Computed properties of Mg2MnPN4 (Fmm2)

Mg2MnPN4 was derived from Zn2MnPN4 (I-42m) by replacing Zn by Mg.

Our DFT code relaxed the cell in PBEsol, with our DFT code's soft PAW datasets, plane waves to 420 eV, Gaussian smearing of 0.1 eV. A copy was also relaxed with the hybrid HSE06 (our DFT code), the machine-learned potential MACE-MPA-0 and r2SCAN (our DFT code).

Computing times, on virtual CPUs of a shared AMD EPYC server
Method | k-points | One run
PBEsol (our DFT code) | 6×6×5 | 2.1 min on 1 CPU
r2SCAN (our DFT code) | 6×6×5 | 79 s on 1 CPU
r2SCAN-L (VASP) | 6×6×5 | not given
HSE06 (our DFT code) | 6×6×5 | 75 s on 8 CPUs
HISS (our DFT code) | 6×6×5 | 2 min on 8 CPUs
MACE-MPA-0 | n/a | under 1 s on 1 CPU
PBEsol+DMFT (w2dynamics) | 12×12×12 | not given
One run is the wall time to compute the 16-atom cell from scratch, at fixed geometry with those k-points, plus any analysis of its bands, orbitals and charges, which differs between methods. DMFT's k-points and times are for primitive cells, which can have fewer atoms, and one run covers its bands and all the iterations of its loop.

To within 0.02 Å, the relaxed crystal has the higher symmetry I-42m. In a test of crystals so near a higher symmetry, about one in twenty had stopped over 1 meV per atom short of its minimum. The formation energy's elemental references include antiferromagnetic fcc Mn and orthorhombic P. Bulk Mg2MnPN4 was computed with one antiparallel order, which can lower its symmetry. At its relaxed geometry under PBEsol, the parallel order ends about 70 meV per magnetic atom higher, and no other order was tried.

The crystal is orthorhombic, Fmm2 (No. 42), with a = 6.323 Å, b = 6.324 Å, c = 8.807 Å. Its sites are N 8d (0.279, 0, 0.102), 8c (0, 0.221, 0.398); P 4a (0, 0, 0.500); Mn 4a (0, 0, 0.000); Mg 8b (1/4, 1/4, 1/4).

Property | PBEsol | HSE06 | MACE-MPA-0 | r2SCAN
Band gap (eV) | 0.06 | 1.15 | n/a | 0.24
Formation energy (eV/atom) | −0.704 | −0.716 | −0.681 | −0.855
Volume per atom (Å³) | 11.00 | 11.09 | 11.41 | 11.10
Bulk modulus (GPa) | 164 | n/a | 157 | 164
Shear modulus (GPa) | 78 | n/a | 73 | 87
Debye temperature from elasticity (K) | 695 | n/a | 680 | 732

The hybrid HISS in our DFT code disagrees on the band gap, giving 1.63 eV. Dynamical mean-field theory (PBEsol+DMFT in w2dynamics; U = 6.8 eV and J = 0.76 eV on Mn d; a static U of 6 eV on N p and 2 eV on P p) describes the paramagnet at 600 K. Such results depend on U and J, and a gap is typically 0.6 eV off. The paramagnet is an insulator, whose states are 48% Mn d just below the gap and 48% just above. It has a gap of about 0.6 eV and unscreened d moments of up to 3.9 μB.

At 0 K, PBEsol finds no imaginary vibration at the zone centre.